Relaxed structures: Zr2NiP2

Films of Zr2NiP2 with (11-20) faces were cut to different thicknesses. Each has the bulk's composition, and bare surfaces. The in-plane lattice was held at the bulk's, and all atoms relaxed.

Zr2NiP2 (P63/mmc), relaxed in r2SCAN+rVV10:
{"group": "P6_3/mmc", "cell": {"a": 3.747, "c": 13.109}, "sites": [["Ni", "2b", 0, 0, 0.25], ["P", "2a", 0, 0, 0], ["P", "2c", "1/3", "2/3", 0.25], ["Zr", "4f", "1/3", "2/3", 0.6103]]}

The (11-20) surface of Zr2NiP2 (P63/mmc), 3.7 Å film, relaxed in r2SCAN:
20
Lattice="13.1595 0 0 0 6.5005 0 0 0 14.8703" pbc="T T F"
P 9.87 0.653 6.341
Ni 9.87 2.948 6.318
Ni 3.29 3.553 6.318
P 3.29 5.847 6.341
P 0 3.25 6.401
P 6.58 3.25 6.401
Zr 1.62 1.313 6.953
Zr 4.96 1.313 6.953
Zr 8.2 5.188 6.953
Zr 11.539 5.188 6.953
Zr 8.2 1.937 7.918
Zr 11.539 1.937 7.918
Zr 1.62 4.563 7.918
Zr 4.96 4.563 7.918
P 0 0 8.469
P 6.58 0 8.469
P 3.29 2.597 8.529
P 9.87 3.904 8.529
Ni 3.29 0.303 8.552
Ni 9.87 6.198 8.552

The (11-20) surface of Zr2NiP2 (P63/mmc), 3.7 Å film, relaxed in PBEsol:
20
Lattice="12.9154 0 0 0 6.4789 0 0 0 14.8703" pbc="T T F"
Ni 9.687 2.984 6.324
Ni 3.229 3.495 6.324
P 9.687 0.692 6.365
P 0 3.239 6.368
P 6.458 3.239 6.368
P 3.229 5.787 6.365
Zr 1.573 1.279 6.939
Zr 4.885 1.279 6.939
Zr 8.03 5.2 6.939
Zr 11.343 5.2 6.939
Zr 8.03 1.96 7.932
Zr 11.343 1.96 7.932
Zr 1.573 4.519 7.932
Zr 4.885 4.519 7.932
P 0 0 8.502
P 6.458 0 8.502
Ni 3.229 0.255 8.547
P 3.229 2.548 8.506
P 9.687 3.931 8.506
Ni 9.687 6.224 8.547

The (11-20) surface of Zr2NiP2 (P63/mmc), 3.7 Å film, relaxed in r2SCAN+rVV10:
20
Lattice="13.1089 0 0 0 6.4897 0 0 0 14.8703" pbc="T T F"
P 9.832 0.665 6.341
Ni 9.832 2.957 6.322
Ni 3.277 3.533 6.322
P 3.277 5.824 6.341
P 0 3.245 6.389
P 6.554 3.245 6.389
Zr 1.611 1.303 6.947
Zr 4.943 1.303 6.947
Zr 8.166 5.187 6.947
Zr 11.498 5.187 6.947
Zr 8.166 1.942 7.924
Zr 11.498 1.942 7.924
Zr 1.611 4.547 7.924
Zr 4.943 4.547 7.924
P 0 0 8.481
P 6.554 0 8.481
Ni 3.277 0.288 8.548
P 3.277 2.58 8.529
P 9.832 3.91 8.529
Ni 9.832 6.202 8.548

The (11-20) surface of Zr2NiP2 (P63/mmc), 5.6 Å film, relaxed in r2SCAN:
30
Lattice="13.1595 0 0 0 6.5005 0 0 0 16.7406" pbc="T T F"
P 9.87 0.799 6.309
P 0 3.25 6.349
P 6.58 3.25 6.349
P 3.29 5.702 6.309
Ni 9.87 3 6.568
Ni 3.29 3.5 6.568
Zr 1.553 1.224 6.74
Zr 5.027 1.224 6.74
Zr 8.133 5.277 6.74
Zr 11.607 5.277 6.74
P 0 0 8.37
P 6.58 0 8.37
Ni 9.87 0.005 8.37
Zr 8.006 2.14 8.37
Zr 11.733 2.14 8.37
P 3.29 2.294 8.37
P 9.87 4.207 8.37
Zr 1.427 4.361 8.37
Zr 5.153 4.361 8.37
Ni 3.29 6.496 8.37
Zr 1.553 1.224 10
Zr 5.027 1.224 10
Zr 8.133 5.277 10
Zr 11.607 5.277 10
Ni 9.87 3 10.173
Ni 3.29 3.5 10.173
P 9.87 0.799 10.431
P 0 3.25 10.392
P 6.58 3.25 10.392
P 3.29 5.702 10.431

The (11-20) surface of Zr2NiP2 (P63/mmc), 5.6 Å film, relaxed in PBEsol:
30
Lattice="12.9154 0 0 0 6.4789 0 0 0 16.7406" pbc="T T F"
P 9.687 0.829 6.326
P 0 3.239 6.345
P 6.458 3.239 6.345
P 3.229 5.65 6.326
Ni 9.687 3.027 6.553
Ni 3.229 3.452 6.553
Zr 1.513 1.198 6.733
Zr 4.945 1.198 6.733
Zr 7.97 5.281 6.733
Zr 11.403 5.281 6.733
P 0 0 8.37
P 6.458 0 8.37
Ni 9.687 0.028 8.37
Zr 7.865 2.139 8.37
Zr 11.508 2.139 8.37
P 3.229 2.257 8.37
P 9.687 4.222 8.37
Zr 1.407 4.34 8.37
Zr 5.05 4.34 8.37
Ni 3.229 6.451 8.37
Zr 1.513 1.198 10.008
Zr 4.945 1.198 10.008
Zr 7.97 5.281 10.008
Zr 11.403 5.281 10.008
Ni 9.687 3.027 10.187
Ni 3.229 3.452 10.187
P 9.687 0.829 10.415
P 0 3.239 10.396
P 6.458 3.239 10.396
P 3.229 5.65 10.415

The (11-20) surface of Zr2NiP2 (P63/mmc), 5.6 Å film, relaxed in r2SCAN+rVV10:
30
Lattice="13.1089 0 0 0 6.4897 0 0 0 16.7406" pbc="T T F"
P 9.832 0.811 6.313
P 0 3.245 6.345
P 6.554 3.245 6.345
P 3.277 5.679 6.313
Ni 9.832 3.012 6.562
Ni 3.277 3.478 6.562
Zr 1.545 1.214 6.736
Zr 5.009 1.214 6.736
Zr 8.1 5.276 6.736
Zr 11.563 5.276 6.736
P 0 0 8.37
P 6.554 0 8.37
Ni 9.832 0.013 8.37
Zr 7.98 2.139 8.37
Zr 11.684 2.139 8.37
P 3.277 2.282 8.37
P 9.832 4.208 8.37
Zr 1.425 4.351 8.37
Zr 5.129 4.351 8.37
Ni 3.277 6.477 8.37
Zr 1.545 1.214 10.005
Zr 5.009 1.214 10.005
Zr 8.1 5.276 10.005
Zr 11.563 5.276 10.005
Ni 9.832 3.012 10.178
Ni 3.277 3.478 10.178
P 9.832 0.811 10.428
P 0 3.245 10.395
P 6.554 3.245 10.395
P 3.277 5.679 10.428

The (11-20) surface of Zr2NiP2 (P63/mmc), 7.5 Å film, relaxed in r2SCAN:
40
Lattice="13.1595 0 0 0 6.5005 0 0 0 18.6109" pbc="T T F"
P 0 3.25 6.302
P 6.58 3.25 6.302
P 9.87 0.835 6.434
P 3.29 5.665 6.434
Ni 9.87 3.048 6.484
Ni 3.29 3.453 6.484
Zr 1.556 1.22 6.739
Zr 5.024 1.22 6.739
Zr 8.136 5.281 6.739
Zr 11.604 5.281 6.739
Zr 8.026 2.133 8.299
Zr 11.713 2.133 8.299
P 3.29 2.264 8.334
P 9.87 4.236 8.334
Zr 1.446 4.367 8.299
Zr 5.133 4.367 8.299
P 0 0 8.357
P 6.58 0 8.357
Ni 3.29 0.076 8.467
Ni 9.87 6.425 8.467
Ni 9.87 3.175 10.144
Ni 3.29 3.326 10.144
P 9.87 0.986 10.277
Zr 1.446 1.117 10.312
Zr 5.133 1.117 10.312
P 0 3.25 10.254
P 6.58 3.25 10.254
Zr 8.026 5.383 10.312
Zr 11.713 5.383 10.312
P 3.29 5.515 10.277
Zr 8.136 2.03 11.872
Zr 11.604 2.03 11.872
Zr 1.556 4.47 11.872
Zr 5.024 4.47 11.872
Ni 3.29 0.202 12.127
Ni 9.87 6.298 12.127
P 3.29 2.415 12.177
P 9.87 4.086 12.177
P 0 0 12.309
P 6.58 0 12.309

The (11-20) surface of Zr2NiP2 (P63/mmc), 7.5 Å film, relaxed in PBEsol:
40
Lattice="12.9154 0 0 0 6.4789 0 0 0 18.6109" pbc="T T F"
P 0 3.239 6.297
P 6.458 3.239 6.297
P 9.687 0.854 6.449
P 3.229 5.625 6.449
Ni 9.687 3.061 6.476
Ni 3.229 3.418 6.476
Zr 1.505 1.188 6.745
Zr 4.953 1.188 6.745
Zr 7.962 5.29 6.745
Zr 11.411 5.29 6.745
Zr 7.881 2.131 8.294
Zr 11.492 2.131 8.294
P 3.229 2.234 8.324
P 9.687 4.245 8.324
Zr 1.423 4.348 8.294
Zr 5.034 4.348 8.294
P 0 0 8.392
P 6.458 0 8.392
Ni 3.229 0.054 8.476
Ni 9.687 6.425 8.476
Ni 9.687 3.186 10.135
Ni 3.229 3.293 10.135
P 0 3.239 10.219
P 6.458 3.239 10.219
P 9.687 1.006 10.287
Zr 1.423 1.109 10.316
Zr 5.034 1.109 10.316
Zr 7.881 5.37 10.316
Zr 11.492 5.37 10.316
P 3.229 5.473 10.287
Zr 7.962 2.051 11.866
Zr 11.411 2.051 11.866
Zr 1.505 4.428 11.866
Zr 4.953 4.428 11.866
Ni 3.229 0.178 12.135
Ni 9.687 6.301 12.135
P 3.229 2.385 12.162
P 9.687 4.093 12.162
P 0 0 12.314
P 6.458 0 12.314

The (11-20) surface of Zr2NiP2 (P63/mmc), 7.5 Å film, relaxed in r2SCAN+rVV10:
40
Lattice="13.1089 0 0 0 6.4897 0 0 0 18.6109" pbc="T T F"
P 0 3.245 6.299
P 6.554 3.245 6.299
P 9.832 0.846 6.436
P 3.277 5.644 6.436
Ni 9.832 3.057 6.484
Ni 3.277 3.432 6.484
Zr 1.547 1.21 6.735
Zr 5.007 1.21 6.735
Zr 8.102 5.279 6.735
Zr 11.561 5.279 6.735
Zr 7.997 2.133 8.301
Zr 11.666 2.133 8.301
P 3.277 2.251 8.336
P 9.832 4.239 8.336
Zr 1.443 4.357 8.301
Zr 5.112 4.357 8.301
P 0 0 8.361
P 6.554 0 8.361
Ni 3.277 0.066 8.466
Ni 9.832 6.423 8.466
Ni 9.832 3.179 10.144
Ni 3.277 3.311 10.144
P 0 3.245 10.25
P 6.554 3.245 10.25
P 9.832 0.994 10.275
Zr 1.443 1.112 10.31
Zr 5.112 1.112 10.31
Zr 7.997 5.378 10.31
Zr 11.666 5.378 10.31
P 3.277 5.496 10.275
Zr 8.102 2.035 11.875
Zr 11.561 2.035 11.875
Zr 1.547 4.455 11.875
Zr 5.007 4.455 11.875
Ni 3.277 0.187 12.127
Ni 9.832 6.302 12.127
P 3.277 2.399 12.175
P 9.832 4.091 12.175
P 0 0 12.312
P 6.554 0 12.312
